Crystal record: CoPdNi2Si8 (Cm)

The starting structure is that of NiSi2 (Fm-3m), with 1/4 of the Ni replaced by Pd and 1/4 of the Ni replaced by Co in one ordered arrangement.

VASP relaxed the cell in r2SCAN, with PBE PAW potentials (Si, Co, Ni, Pd), a 450 eV cutoff, Gaussian smearing of 0.1 eV. A copy was also relaxed with PBEsol (Quantum ESPRESSO) and the machine-learned potential MACE-MPA-0.

Computing times, on virtual CPUs of a shared AMD EPYC server
Method | k-points | One run
r2SCAN (VASP) | 9×9×5 | not given
r2SCAN (GPAW) | 9×9×5 | 18 min on 8 CPUs
PBEsol (Quantum ESPRESSO) | 9×9×5 | not given
SCAN (VASP) | 9×9×5 | not given
MACE-MPA-0 | n/a | under 1 s on 1 CPU
One run is the wall time to compute the 12-atom cell from scratch, at fixed geometry with those k-points, plus any analysis of its bands, orbitals and charges, which differs between methods.

The properties listed below are for a state with no moment on Co or Ni. The density of states is a broadened average over interpolated bands, and can be 20% or more from the value at the Fermi level itself.

Method | Formation energy (eV/atom) | Volume per atom (Å³) | Bulk modulus (GPa) | Density of states within 0.4 eV of E_F (states/eV per atom)
r2SCAN | −0.333 | 13.47 | n/a | 0.19
PBEsol | −0.444 | 13.48 | n/a | 0.22
MACE-MPA-0 | −0.347 | 13.99 | 159 | n/a

It has no band gap in r2SCAN. The tight-binding model GFN1-xTB has no result, as it relaxes the parent to another structure.

At 0 K, MACE-MPA-0 finds no imaginary vibration at the zone centre.

The crystal is monoclinic (Cm). Its primitive cell in extended XYZ format, in Å:
12
Lattice="1.0348 -6.3041 -1.9132 1.0348 -6.3041 1.9132 -6.6983 -0.0052 0" pbc="T T T"
Si -0.093 -2.474 0
Si -0.175 -7.203 0
Si -0.218 -11.787 0
Si -2.277 -3.946 0
Si -2.342 -8.678 0
Si -4.366 -0.815 0
Si -4.413 -5.417 0
Si -4.63 -10.133 0
Co -0.18 -9.497 0
Ni -2.295 -6.318 0
Ni -4.501 -3.113 0
Pd -4.596 -12.605 0